Relaxed structures: BaMg2Cu2

A uniaxial stress strained BaMg2Cu2 along [001]. Positive strain is tensile. Indices refer to the conventional cell of the ordered crystal (I4/mmm). The atoms and the rest of the lattice relaxed, so that the only stress is the imposed one.

BaMg2Cu2 (I4/mmm), relaxed in LDA (VASP):
{"group": "I4/mmm", "cell": {"a": 4.299, "c": 11.793}, "sites": [["Ba", "2a", 0, 0, 0], ["Cu", "4e", 0, 0, 0.3933], ["Mg", "4d", 0, 0.5, 0.25]]}

BaMg2Cu2 (I4/mmm), relaxed in SG4 (VASP):
{"group": "I4/mmm", "cell": {"a": 4.357, "c": 12.041}, "sites": [["Ba", "2a", 0, 0, 0], ["Cu", "4e", 0, 0, 0.3939], ["Mg", "4d", 0, 0.5, 0.25]]}

BaMg2Cu2 (I4/mmm), relaxed in r2SCAN+SOC (our DFT code):
{"group": "I4/mmm", "cell": {"a": 4.398, "c": 12.189}, "sites": [["Ba", "2a", 0, 0, 0], ["Cu", "4e", 0, 0, 0.3923], ["Mg", "4d", 0, 0.5, 0.25]]}

BaMg2Cu2 (I4/mmm), -1.5% uniaxial strain along [001], relaxed in r2SCAN (our DFT code):
{"group": "I4/mmm", "cell": {"a": 4.426, "c": 12.0}, "sites": [["Ba", "2a", 0, 0, 0], ["Cu", "4e", 0, 0, 0.3921], ["Mg", "4d", 0, 0.5, 0.25]]}

BaMg2Cu2 (I4/mmm), -1.5% uniaxial strain along [001], relaxed in PBEsol (our DFT code):
{"group": "I4/mmm", "cell": {"a": 4.383, "c": 11.792}, "sites": [["Ba", "2a", 0, 0, 0], ["Cu", "4e", 0, 0, 0.3932], ["Mg", "4d", 0, 0.5, 0.25]]}

BaMg2Cu2 (I4/mmm), -1.5% uniaxial strain along [001], relaxed in LDA (VASP):
{"group": "I4/mmm", "cell": {"a": 4.326, "c": 11.617}, "sites": [["Ba", "2a", 0, 0, 0], ["Cu", "4e", 0, 0, 0.3928], ["Mg", "4d", 0, 0.5, 0.25]]}

BaMg2Cu2 (I4/mmm), -1.5% uniaxial strain along [001], relaxed in SG4 (VASP):
{"group": "I4/mmm", "cell": {"a": 4.384, "c": 11.862}, "sites": [["Ba", "2a", 0, 0, 0], ["Cu", "4e", 0, 0, 0.3934], ["Mg", "4d", 0, 0.5, 0.25]]}

BaMg2Cu2 (I4/mmm), -1.5% uniaxial strain along [001], relaxed in r2SCAN+SOC (our DFT code):
{"group": "I4/mmm", "cell": {"a": 4.424, "c": 12.007}, "sites": [["Ba", "2a", 0, 0, 0], ["Cu", "4e", 0, 0, 0.3921], ["Mg", "4d", 0, 0.5, 0.25]]}

BaMg2Cu2 (I4/mmm), -1.5% uniaxial strain along [001], relaxed in HSE06 (our DFT code):
{"group": "I4/mmm", "cell": {"a": 4.537, "c": 11.901}, "sites": [["Ba", "2a", 0, 0, 0], ["Cu", "4e", 0, 0, 0.3892], ["Mg", "4d", 0, 0.5, 0.25]]}

BaMg2Cu2 (I4/mmm), -0.75% uniaxial strain along [001], relaxed in r2SCAN (our DFT code):
{"group": "I4/mmm", "cell": {"a": 4.412, "c": 12.092}, "sites": [["Ba", "2a", 0, 0, 0], ["Cu", "4e", 0, 0, 0.3922], ["Mg", "4d", 0, 0.5, 0.25]]}

BaMg2Cu2 (I4/mmm), -0.75% uniaxial strain along [001], relaxed in PBEsol (our DFT code):
{"group": "I4/mmm", "cell": {"a": 4.369, "c": 11.882}, "sites": [["Ba", "2a", 0, 0, 0], ["Cu", "4e", 0, 0, 0.3935], ["Mg", "4d", 0, 0.5, 0.25]]}

BaMg2Cu2 (I4/mmm), -0.75% uniaxial strain along [001], relaxed in LDA (VASP):
{"group": "I4/mmm", "cell": {"a": 4.311, "c": 11.706}, "sites": [["Ba", "2a", 0, 0, 0], ["Cu", "4e", 0, 0, 0.3931], ["Mg", "4d", 0, 0.5, 0.25]]}

BaMg2Cu2 (I4/mmm), -0.75% uniaxial strain along [001], relaxed in SG4 (VASP):
{"group": "I4/mmm", "cell": {"a": 4.37, "c": 11.953}, "sites": [["Ba", "2a", 0, 0, 0], ["Cu", "4e", 0, 0, 0.3937], ["Mg", "4d", 0, 0.5, 0.25]]}

BaMg2Cu2 (I4/mmm), -0.75% uniaxial strain along [001], relaxed in r2SCAN+SOC (our DFT code):
{"group": "I4/mmm", "cell": {"a": 4.41, "c": 12.098}, "sites": [["Ba", "2a", 0, 0, 0], ["Cu", "4e", 0, 0, 0.3922], ["Mg", "4d", 0, 0.5, 0.25]]}

BaMg2Cu2 (I4/mmm), -0.75% uniaxial strain along [001], relaxed in HSE06 (our DFT code):
{"group": "I4/mmm", "cell": {"a": 4.52, "c": 11.992}, "sites": [["Ba", "2a", 0, 0, 0], ["Cu", "4e", 0, 0, 0.3893], ["Mg", "4d", 0, 0.5, 0.25]]}

BaMg2Cu2 (I4/mmm), +0.75% uniaxial strain along [001], relaxed in r2SCAN (our DFT code):
{"group": "I4/mmm", "cell": {"a": 4.388, "c": 12.274}, "sites": [["Ba", "2a", 0, 0, 0], ["Cu", "4e", 0, 0, 0.3923], ["Mg", "4d", 0, 0.5, 0.25]]}

BaMg2Cu2 (I4/mmm), +0.75% uniaxial strain along [001], relaxed in PBEsol (our DFT code):
{"group": "I4/mmm", "cell": {"a": 4.344, "c": 12.061}, "sites": [["Ba", "2a", 0, 0, 0], ["Cu", "4e", 0, 0, 0.3939], ["Mg", "4d", 0, 0.5, 0.25]]}

BaMg2Cu2 (I4/mmm), +0.75% uniaxial strain along [001], relaxed in LDA (VASP):
{"group": "I4/mmm", "cell": {"a": 4.286, "c": 11.882}, "sites": [["Ba", "2a", 0, 0, 0], ["Cu", "4e", 0, 0, 0.3935], ["Mg", "4d", 0, 0.5, 0.25]]}

BaMg2Cu2 (I4/mmm), +0.75% uniaxial strain along [001], relaxed in SG4 (VASP):
{"group": "I4/mmm", "cell": {"a": 4.345, "c": 12.133}, "sites": [["Ba", "2a", 0, 0, 0], ["Cu", "4e", 0, 0, 0.3941], ["Mg", "4d", 0, 0.5, 0.25]]}

BaMg2Cu2 (I4/mmm), +0.75% uniaxial strain along [001], relaxed in r2SCAN+SOC (our DFT code):
{"group": "I4/mmm", "cell": {"a": 4.385, "c": 12.281}, "sites": [["Ba", "2a", 0, 0, 0], ["Cu", "4e", 0, 0, 0.3922], ["Mg", "4d", 0, 0.5, 0.25]]}

BaMg2Cu2 (I4/mmm), +0.75% uniaxial strain along [001], relaxed in HSE06 (our DFT code):
{"group": "I4/mmm", "cell": {"a": 4.493, "c": 12.173}, "sites": [["Ba", "2a", 0, 0, 0], ["Cu", "4e", 0, 0, 0.3895], ["Mg", "4d", 0, 0.5, 0.25]]}

BaMg2Cu2 (I4/mmm), +1.5% uniaxial strain along [001], relaxed in r2SCAN (our DFT code):
{"group": "I4/mmm", "cell": {"a": 4.376, "c": 12.366}, "sites": [["Ba", "2a", 0, 0, 0], ["Cu", "4e", 0, 0, 0.3921], ["Mg", "4d", 0, 0.5, 0.25]]}

BaMg2Cu2 (I4/mmm), +1.5% uniaxial strain along [001], relaxed in PBEsol (our DFT code):
{"group": "I4/mmm", "cell": {"a": 4.332, "c": 12.151}, "sites": [["Ba", "2a", 0, 0, 0], ["Cu", "4e", 0, 0, 0.3941], ["Mg", "4d", 0, 0.5, 0.25]]}

BaMg2Cu2 (I4/mmm), +1.5% uniaxial strain along [001], relaxed in LDA (VASP):
{"group": "I4/mmm", "cell": {"a": 4.273, "c": 11.971}, "sites": [["Ba", "2a", 0, 0, 0], ["Cu", "4e", 0, 0, 0.3937], ["Mg", "4d", 0, 0.5, 0.25]]}

BaMg2Cu2 (I4/mmm), +1.5% uniaxial strain along [001], relaxed in SG4 (VASP):
{"group": "I4/mmm", "cell": {"a": 4.333, "c": 12.224}, "sites": [["Ba", "2a", 0, 0, 0], ["Cu", "4e", 0, 0, 0.3943], ["Mg", "4d", 0, 0.5, 0.25]]}

BaMg2Cu2 (I4/mmm), +1.5% uniaxial strain along [001], relaxed in r2SCAN+SOC (our DFT code):
{"group": "I4/mmm", "cell": {"a": 4.374, "c": 12.373}, "sites": [["Ba", "2a", 0, 0, 0], ["Cu", "4e", 0, 0, 0.3922], ["Mg", "4d", 0, 0.5, 0.25]]}

BaMg2Cu2 (I4/mmm), +1.5% uniaxial strain along [001], relaxed in HSE06 (our DFT code):
{"group": "I4/mmm", "cell": {"a": 4.481, "c": 12.263}, "sites": [["Ba", "2a", 0, 0, 0], ["Cu", "4e", 0, 0, 0.3895], ["Mg", "4d", 0, 0.5, 0.25]]}

BaMg2Cu2 (I4/mmm), +1.5% uniaxial strain along [001], other dimensions held, relaxed in r2SCAN (our DFT code):
{"group": "I4/mmm", "cell": {"a": 4.4, "c": 12.366}, "sites": [["Ba", "2a", 0, 0, 0], ["Cu", "4e", 0, 0, 0.3921], ["Mg", "4d", 0, 0.5, 0.25]]}

BaMg2Cu2 (I4/mmm), +1.5% uniaxial strain along [001], other dimensions held, relaxed in PBEsol (our DFT code):
{"group": "I4/mmm", "cell": {"a": 4.356, "c": 12.151}, "sites": [["Ba", "2a", 0, 0, 0], ["Cu", "4e", 0, 0, 0.394], ["Mg", "4d", 0, 0.5, 0.25]]}

BaMg2Cu2 (I4/mmm), +1.5% uniaxial strain along [001], other dimensions held, relaxed in LDA (VASP):
{"group": "I4/mmm", "cell": {"a": 4.298, "c": 11.971}, "sites": [["Ba", "2a", 0, 0, 0], ["Cu", "4e", 0, 0, 0.3936], ["Mg", "4d", 0, 0.5, 0.25]]}

BaMg2Cu2 (I4/mmm), +1.5% uniaxial strain along [001], other dimensions held, relaxed in SG4 (VASP):
{"group": "I4/mmm", "cell": {"a": 4.357, "c": 12.224}, "sites": [["Ba", "2a", 0, 0, 0], ["Cu", "4e", 0, 0, 0.3942], ["Mg", "4d", 0, 0.5, 0.25]]}

BaMg2Cu2 (I4/mmm), +1.5% uniaxial strain along [001], other dimensions held, relaxed in r2SCAN+SOC (our DFT code):
{"group": "I4/mmm", "cell": {"a": 4.397, "c": 12.373}, "sites": [["Ba", "2a", 0, 0, 0], ["Cu", "4e", 0, 0, 0.3921], ["Mg", "4d", 0, 0.5, 0.25]]}

BaMg2Cu2 (I4/mmm), +1.5% uniaxial strain along [001], other dimensions held, relaxed in HSE06 (our DFT code):
{"group": "I4/mmm", "cell": {"a": 4.506, "c": 12.263}, "sites": [["Ba", "2a", 0, 0, 0], ["Cu", "4e", 0, 0, 0.3894], ["Mg", "4d", 0, 0.5, 0.25]]}
